Relaxed structures: Mo2SSe2Te

In Mo2SSe2Te, one Te atom in 4 was replaced by P, Sb or Bi. All runs used one cell of 24 atoms, in which the atoms and the lattice relaxed.

Bi substituting for Te in Mo2SSe2Te (P3m1), 1 in 4, relaxed in PBE+D3(BJ) (GPAW):
{"group": "P3m1", "cell": {"a": 6.603, "c": 12.756}, "sites": [["Bi", "1a", 0, 0, 0.6041], ["Mo", "1a", 0, 0, 0.2414], ["Mo", "1c", "2/3", "1/3", 0.7724], ["Mo", "3d", 0.1661, 0.3322, 0.7736], ["Mo", "3d", 0.5001, 0.0003, 0.2409], ["S", "1a", 0, 0, 0.8861], ["S", "3d", 0.5002, 0.0003, 0.8861], ["Se", "1c", "2/3", "1/3", 0.1105], ["Se", "1c", "2/3", "1/3", 0.3719], ["Se", "3d", 0.1665, 0.333, 0.1107], ["Se", "3d", 0.1672, 0.3343, 0.3716], ["Te", "3d", 0.0007, 0.5003, 0.6216]]}
